Relaxed structures: Zr2SnS2Se4

A uniaxial stress strained Zr2SnS2Se4 along [11-20]. Positive strain is tensile. The atoms and the rest of the lattice relaxed, so that the only stress is the imposed one.

Zr2SnS2Se4 (P3m1), -2.4% uniaxial strain along [11-20], relaxed in r2SCAN+D3(BJ) (our DFT code):
{"group": "Cm", "cell": {"a": 6.534, "b": 3.664, "c": 18.339, "beta": 90.37}, "sites": [["S", "2a", 0.1663, 0.5, 0.2512], ["S", "2a", 0.3345, 0, 0.7504], ["Se", "2a", 0.1661, 0.5, 0.584], ["Se", "2a", 0.1685, 0.5, 0.9133], ["Se", "2a", 0.3318, 0, 0.4154], ["Se", "2a", 0.3335, 0, 0.0873], ["Sn", "2a", 0.4997, 0.5, 0.6713], ["Zr", "2a", 0.0015, 0, 0.0002], ["Zr", "2a", 0.4981, 0.5, 0.3269]]}

Zr2SnS2Se4 (P3m1), -2.4% uniaxial strain along [11-20], relaxed in rVV10 (our DFT code):
{"group": "Cm", "cell": {"a": 6.628, "b": 3.716, "c": 18.268, "beta": 90.36}, "sites": [["S", "2a", 0.1671, 0.5, 0.2505], ["S", "2a", 0.3341, 0, 0.7532], ["Se", "2a", 0.1659, 0.5, 0.5812], ["Se", "2a", 0.1682, 0.5, 0.9113], ["Se", "2a", 0.3328, 0, 0.4172], ["Se", "2a", 0.3332, 0, 0.0885], ["Sn", "2a", 0.4993, 0.5, 0.6716], ["Zr", "2a", 0.0009, 0, 0.9998], ["Zr", "2a", 0.4985, 0.5, 0.3267]]}

Zr2SnS2Se4 (P3m1), -2.4% uniaxial strain along [11-20], relaxed in LDA (VASP):
{"group": "Cm", "cell": {"a": 6.428, "b": 3.606, "c": 17.686, "beta": 90.36}, "sites": [["S", "2a", 0.1681, 0.5, 0.2483], ["S", "2a", 0.3337, 0, 0.7545], ["Se", "2a", 0.1667, 0.5, 0.5797], ["Se", "2a", 0.1682, 0.5, 0.909], ["Se", "2a", 0.3316, 0, 0.0906], ["Se", "2a", 0.3327, 0, 0.4196], ["Sn", "2a", 0.4997, 0.5, 0.6713], ["Zr", "2a", 0.0001, 0, 0.9998], ["Zr", "2a", 0.4993, 0.5, 0.3273]]}

Zr2SnS2Se4 (P3m1), -2.4% uniaxial strain along [11-20], relaxed in HSE06+D3(BJ) (VASP):
{"group": "Cm", "cell": {"a": 6.438, "b": 3.61, "c": 17.634, "beta": 90.46}, "sites": [["S", "2a", 0.1668, 0.5, 0.2479], ["S", "2a", 0.3342, 0, 0.753], ["Se", "2a", 0.1658, 0.5, 0.5808], ["Se", "2a", 0.1677, 0.5, 0.9094], ["Se", "2a", 0.333, 0, 0.4194], ["Se", "2a", 0.3333, 0, 0.0909], ["Sn", "2a", 0.4996, 0.5, 0.6712], ["Zr", "2a", 0.0007, 0, 0.0001], ["Zr", "2a", 0.4988, 0.5, 0.3272]]}

Zr2SnS2Se4 (P3m1), -1.2% uniaxial strain along [11-20], relaxed in r2SCAN+D3(BJ) (our DFT code):
{"group": "Cm", "cell": {"a": 6.518, "b": 3.709, "c": 18.293, "beta": 90.18}, "sites": [["S", "2a", 0.1668, 0.5, 0.2515], ["S", "2a", 0.3339, 0, 0.7502], ["Se", "2a", 0.1663, 0.5, 0.5841], ["Se", "2a", 0.1675, 0.5, 0.9134], ["Se", "2a", 0.3328, 0, 0.4153], ["Se", "2a", 0.3333, 0, 0.087], ["Sn", "2a", 0.4998, 0.5, 0.6712], ["Zr", "2a", 0.0004, 0, 0.0001], ["Zr", "2a", 0.4993, 0.5, 0.327]]}

Zr2SnS2Se4 (P3m1), -1.2% uniaxial strain along [11-20], relaxed in rVV10 (our DFT code):
{"group": "Cm", "cell": {"a": 6.611, "b": 3.761, "c": 18.213, "beta": 90.18}, "sites": [["S", "2a", 0.1669, 0.5, 0.2508], ["S", "2a", 0.3338, 0, 0.7532], ["Se", "2a", 0.1663, 0.5, 0.5813], ["Se", "2a", 0.1674, 0.5, 0.9114], ["Se", "2a", 0.333, 0, 0.4171], ["Se", "2a", 0.3333, 0, 0.0883], ["Sn", "2a", 0.4997, 0.5, 0.6716], ["Zr", "2a", 0.0004, 0, 0.9997], ["Zr", "2a", 0.4992, 0.5, 0.3267]]}

Zr2SnS2Se4 (P3m1), -1.2% uniaxial strain along [11-20], relaxed in LDA (VASP):
{"group": "Cm", "cell": {"a": 6.415, "b": 3.65, "c": 17.628, "beta": 90.15}, "sites": [["S", "2a", 0.1669, 0.5, 0.2487], ["S", "2a", 0.3335, 0, 0.7544], ["Se", "2a", 0.1667, 0.5, 0.5798], ["Se", "2a", 0.168, 0.5, 0.9092], ["Se", "2a", 0.3324, 0, 0.4195], ["Se", "2a", 0.3331, 0, 0.0901], ["Sn", "2a", 0.4998, 0.5, 0.6714], ["Zr", "2a", 0.0008, 0, 0.9996], ["Zr", "2a", 0.499, 0.5, 0.3273]]}

Zr2SnS2Se4 (P3m1), -1.2% uniaxial strain along [11-20], relaxed in HSE06+D3(BJ) (VASP):
{"group": "Cm", "cell": {"a": 6.422, "b": 3.654, "c": 17.591, "beta": 90.2}, "sites": [["S", "2a", 0.1666, 0.5, 0.2482], ["S", "2a", 0.3338, 0, 0.7528], ["Se", "2a", 0.1664, 0.5, 0.5809], ["Se", "2a", 0.1675, 0.5, 0.9096], ["Se", "2a", 0.3327, 0, 0.4193], ["Se", "2a", 0.3334, 0, 0.0907], ["Sn", "2a", 0.4999, 0.5, 0.6712], ["Zr", "2a", 0.0005, 0, 0.0001], ["Zr", "2a", 0.4993, 0.5, 0.3273]]}

Zr2SnS2Se4 (P3m1), +1.2% uniaxial strain along [11-20], relaxed in r2SCAN+D3(BJ) (our DFT code):
{"group": "Cm", "cell": {"a": 6.485, "b": 3.799, "c": 18.196, "beta": 90.18}, "sites": [["S", "2a", 0.1673, 0.5, 0.75], ["S", "2a", 0.3332, 0, 0.2522], ["Se", "2a", 0.1659, 0.5, 0.4151], ["Se", "2a", 0.1669, 0.5, 0.0865], ["Se", "2a", 0.3327, 0, 0.5843], ["Se", "2a", 0.3345, 0, 0.9136], ["Sn", "2a", 0.4997, 0.5, 0.6712], ["Zr", "2a", 0.0007, 0, 0], ["Zr", "2a", 0.4992, 0.5, 0.3271]]}

Zr2SnS2Se4 (P3m1), +1.2% uniaxial strain along [11-20], relaxed in rVV10 (our DFT code):
{"group": "Cm", "cell": {"a": 6.576, "b": 3.853, "c": 18.1, "beta": 90.16}, "sites": [["S", "2a", 0.1672, 0.5, 0.753], ["S", "2a", 0.3332, 0, 0.2515], ["Se", "2a", 0.1659, 0.5, 0.417], ["Se", "2a", 0.167, 0.5, 0.0878], ["Se", "2a", 0.3328, 0, 0.5813], ["Se", "2a", 0.3346, 0, 0.9115], ["Sn", "2a", 0.4996, 0.5, 0.6715], ["Zr", "2a", 0.0009, 0, 0.9996], ["Zr", "2a", 0.4988, 0.5, 0.3268]]}

Zr2SnS2Se4 (P3m1), +1.2% uniaxial strain along [11-20], relaxed in LDA (VASP):
{"group": "Cm", "cell": {"a": 6.382, "b": 3.739, "c": 17.527, "beta": 90.14}, "sites": [["S", "2a", 0.167, 0.5, 0.7542], ["S", "2a", 0.3334, 0, 0.2496], ["Se", "2a", 0.1656, 0.5, 0.4194], ["Se", "2a", 0.1664, 0.5, 0.0894], ["Se", "2a", 0.3334, 0, 0.58], ["Se", "2a", 0.3346, 0, 0.9093], ["Sn", "2a", 0.4999, 0.5, 0.6714], ["Zr", "2a", 0.0007, 0, 0.9993], ["Zr", "2a", 0.4989, 0.5, 0.3275]]}

Zr2SnS2Se4 (P3m1), +1.2% uniaxial strain along [11-20], relaxed in HSE06+D3(BJ) (VASP):
{"group": "Cm", "cell": {"a": 6.39, "b": 3.743, "c": 17.501, "beta": 90.2}, "sites": [["S", "2a", 0.1673, 0.5, 0.7525], ["S", "2a", 0.3332, 0, 0.2489], ["Se", "2a", 0.1659, 0.5, 0.419], ["Se", "2a", 0.1668, 0.5, 0.0901], ["Se", "2a", 0.333, 0, 0.5812], ["Se", "2a", 0.3342, 0, 0.9098], ["Sn", "2a", 0.4999, 0.5, 0.6712], ["Zr", "2a", 0.0006, 0, 0.9999], ["Zr", "2a", 0.4991, 0.5, 0.3274]]}

Zr2SnS2Se4 (P3m1), +2.4% uniaxial strain along [11-20], relaxed in r2SCAN+D3(BJ) (our DFT code):
{"group": "Cm", "cell": {"a": 6.467, "b": 3.844, "c": 18.145, "beta": 90.35}, "sites": [["S", "2a", 0.168, 0.5, 0.7499], ["S", "2a", 0.3329, 0, 0.2526], ["Se", "2a", 0.165, 0.5, 0.415], ["Se", "2a", 0.1673, 0.5, 0.0862], ["Se", "2a", 0.3321, 0, 0.5843], ["Se", "2a", 0.3357, 0, 0.9137], ["Sn", "2a", 0.4994, 0.5, 0.6712], ["Zr", "2a", 0.0015, 0, 0.9999], ["Zr", "2a", 0.4981, 0.5, 0.3272]]}

Zr2SnS2Se4 (P3m1), +2.4% uniaxial strain along [11-20], relaxed in rVV10 (our DFT code):
{"group": "Cm", "cell": {"a": 6.558, "b": 3.898, "c": 18.042, "beta": 90.32}, "sites": [["S", "2a", 0.1678, 0.5, 0.753], ["S", "2a", 0.3329, 0, 0.2518], ["Se", "2a", 0.165, 0.5, 0.4169], ["Se", "2a", 0.1674, 0.5, 0.0875], ["Se", "2a", 0.3323, 0, 0.5814], ["Se", "2a", 0.3359, 0, 0.9115], ["Sn", "2a", 0.4993, 0.5, 0.6715], ["Zr", "2a", 0.0019, 0, 0.9995], ["Zr", "2a", 0.4974, 0.5, 0.3269]]}

Zr2SnS2Se4 (P3m1), +2.4% uniaxial strain along [11-20], relaxed in LDA (VASP):
{"group": "Cm", "cell": {"a": 6.364, "b": 3.783, "c": 17.476, "beta": 90.27}, "sites": [["S", "2a", 0.1673, 0.5, 0.7541], ["S", "2a", 0.3335, 0, 0.25], ["Se", "2a", 0.1644, 0.5, 0.4194], ["Se", "2a", 0.1663, 0.5, 0.089], ["Se", "2a", 0.3334, 0, 0.5801], ["Se", "2a", 0.336, 0, 0.9093], ["Sn", "2a", 0.4998, 0.5, 0.6713], ["Zr", "2a", 0.0016, 0, 0.9992], ["Zr", "2a", 0.4977, 0.5, 0.3276]]}

Zr2SnS2Se4 (P3m1), +2.4% uniaxial strain along [11-20], relaxed in HSE06+D3(BJ) (VASP):
{"group": "Cm", "cell": {"a": 6.373, "b": 3.787, "c": 17.452, "beta": 90.4}, "sites": [["S", "2a", 0.1681, 0.5, 0.7524], ["S", "2a", 0.3328, 0, 0.2493], ["Se", "2a", 0.165, 0.5, 0.4189], ["Se", "2a", 0.1671, 0.5, 0.0898], ["Se", "2a", 0.3324, 0, 0.5813], ["Se", "2a", 0.3353, 0, 0.9099], ["Sn", "2a", 0.4997, 0.5, 0.6712], ["Zr", "2a", 0.0013, 0, 0.9998], ["Zr", "2a", 0.4981, 0.5, 0.3274]]}

Zr2SnS2Se4 (P3m1), +2.4% uniaxial strain along [11-20], other dimensions held, relaxed in r2SCAN+D3(BJ) (our DFT code):
{"group": "Cm", "cell": {"a": 6.502, "b": 3.844, "c": 18.239, "beta": 90.0}, "sites": [["S", "2a", 0.1671, 0.5, 0.2506], ["S", "2a", 0.3336, 0, 0.7469], ["Se", "2a", 0.1638, 0.5, 0.5857], ["Se", "2a", 0.1662, 0.5, 0.9144], ["Se", "2a", 0.3334, 0, 0.4151], ["Se", "2a", 0.3366, 0, 0.0856], ["Sn", "2a", 0.4997, 0.5, 0.3288], ["Zr", "2a", 0.0015, 0, 0.0001], ["Zr", "2a", 0.4981, 0.5, 0.6729]]}

Zr2SnS2Se4 (P3m1), +2.4% uniaxial strain along [11-20], other dimensions held, relaxed in rVV10 (our DFT code):
{"group": "Cm", "cell": {"a": 6.594, "b": 3.898, "c": 18.157, "beta": 90.0}, "sites": [["S", "2a", 0.1672, 0.5, 0.2476], ["S", "2a", 0.3341, 0, 0.7475], ["Se", "2a", 0.1646, 0.5, 0.5838], ["Se", "2a", 0.1658, 0.5, 0.9132], ["Se", "2a", 0.3335, 0, 0.418], ["Se", "2a", 0.336, 0, 0.0877], ["Sn", "2a", 0.4996, 0.5, 0.3285], ["Zr", "2a", 0.0011, 0, 0.0005], ["Zr", "2a", 0.4981, 0.5, 0.6731]]}

Zr2SnS2Se4 (P3m1), +2.4% uniaxial strain along [11-20], other dimensions held, relaxed in LDA (VASP):
{"group": "Cm", "cell": {"a": 6.4, "b": 3.783, "c": 17.575, "beta": 90.0}, "sites": [["S", "2a", 0.1668, 0.5, 0.2465], ["S", "2a", 0.3346, 0, 0.7492], ["Se", "2a", 0.1643, 0.5, 0.5812], ["Se", "2a", 0.1649, 0.5, 0.9117], ["Se", "2a", 0.3343, 0, 0.4194], ["Se", "2a", 0.3358, 0, 0.09], ["Sn", "2a", 0, 0, 0.3287], ["Zr", "2a", 0.0007, 0, 0.0009], ["Zr", "2a", 0.4985, 0.5, 0.6724]]}

Zr2SnS2Se4 (P3m1), +2.4% uniaxial strain along [11-20], other dimensions held, relaxed in HSE06+D3(BJ) (VASP):
{"group": "Cm", "cell": {"a": 6.406, "b": 3.787, "c": 17.547, "beta": 90.0}, "sites": [["S", "2a", 0.1672, 0.5, 0.2482], ["S", "2a", 0.3339, 0, 0.7502], ["Se", "2a", 0.164, 0.5, 0.5818], ["Se", "2a", 0.1656, 0.5, 0.9107], ["Se", "2a", 0.3337, 0, 0.4182], ["Se", "2a", 0.336, 0, 0.0894], ["Sn", "2a", 0.5, 0.5, 0.3289], ["Zr", "2a", 0.0013, 0, 0.0001], ["Zr", "2a", 0.4983, 0.5, 0.6726]]}
